Relaxed structures: HfPt2Se3Te3

In HfPt2Se3Te3, one Hf atom in 4 was replaced by Sn or La. All runs used one cell of 36 atoms, in which the atoms and the lattice relaxed.

HfPt2Se3Te3 (P3m1), relaxed in PBE+D3(BJ) (VASP):
{"group": "P3m1", "cell": {"a": 3.845, "c": 16.381}, "sites": [["Hf", "1a", 0, 0, 0.6726], ["Pt", "1a", 0, 0, 0.0183], ["Pt", "1a", 0, 0, 0.3066], ["Se", "1b", "1/3", "2/3", 0.0938], ["Se", "1c", "2/3", "1/3", 0.2281], ["Se", "1c", "2/3", "1/3", 0.9425], ["Te", "1b", "1/3", "2/3", 0.3933], ["Te", "1b", "1/3", "2/3", 0.7827], ["Te", "1c", "2/3", "1/3", 0.562]]}

Sn substituting for Hf in HfPt2Se3Te3 (P3m1), 1 in 4, relaxed in PBE+D3(BJ) (VASP):
{"group": "P3m1", "cell": {"a": 7.772, "c": 16.152}, "sites": [["Hf", "3d", 0.5003, 0.0005, 0.6716], ["Pt", "1a", 0, 0, 0.018], ["Pt", "1a", 0, 0, 0.3069], ["Pt", "3d", 0.0004, 0.5002, 0.3068], ["Pt", "3d", 0.5004, 0.0007, 0.0182], ["Se", "1b", "1/3", "2/3", 0.2279], ["Se", "1b", "1/3", "2/3", 0.9422], ["Se", "1c", "2/3", "1/3", 0.0941], ["Se", "3d", 0.1666, 0.3332, 0.0933], ["Se", "3d", 0.3333, 0.1666, 0.2286], ["Se", "3d", 0.3336, 0.1668, 0.9427], ["Sn", "1a", 0, 0, 0.6768], ["Te", "1b", "1/3", "2/3", 0.5606], ["Te", "1c", "2/3", "1/3", 0.3942], ["Te", "1c", "2/3", "1/3", 0.7822], ["Te", "3d", 0.1667, 0.3335, 0.393], ["Te", "3d", 0.1749, 0.3499, 0.7846], ["Te", "3d", 0.3429, 0.1715, 0.5601]]}

La substituting for Hf in HfPt2Se3Te3 (P3m1), 1 in 4, relaxed in PBE+D3(BJ) (VASP):
{"group": "P3m1", "cell": {"a": 7.773, "c": 16.277}, "sites": [["Hf", "3d", 0.0002, 0.5001, 0.6722], ["La", "1a", 0, 0, 0.6726], ["Pt", "1a", 0, 0, 0.0189], ["Pt", "1a", 0, 0, 0.3068], ["Pt", "3d", 0.0008, 0.5004, 0.3057], ["Pt", "3d", 0.5004, 0.0009, 0.0198], ["Se", "1b", "1/3", "2/3", 0.2273], ["Se", "1b", "1/3", "2/3", 0.9446], ["Se", "1c", "2/3", "1/3", 0.0951], ["Se", "3d", 0.1666, 0.3332, 0.0938], ["Se", "3d", 0.3331, 0.1665, 0.2286], ["Se", "3d", 0.3344, 0.1672, 0.9445], ["Te", "1b", "1/3", "2/3", 0.5619], ["Te", "1c", "2/3", "1/3", 0.3914], ["Te", "1c", "2/3", "1/3", 0.7816], ["Te", "3d", 0.1672, 0.3344, 0.3919], ["Te", "3d", 0.1781, 0.3561, 0.7878], ["Te", "3d", 0.3538, 0.1769, 0.5556]]}
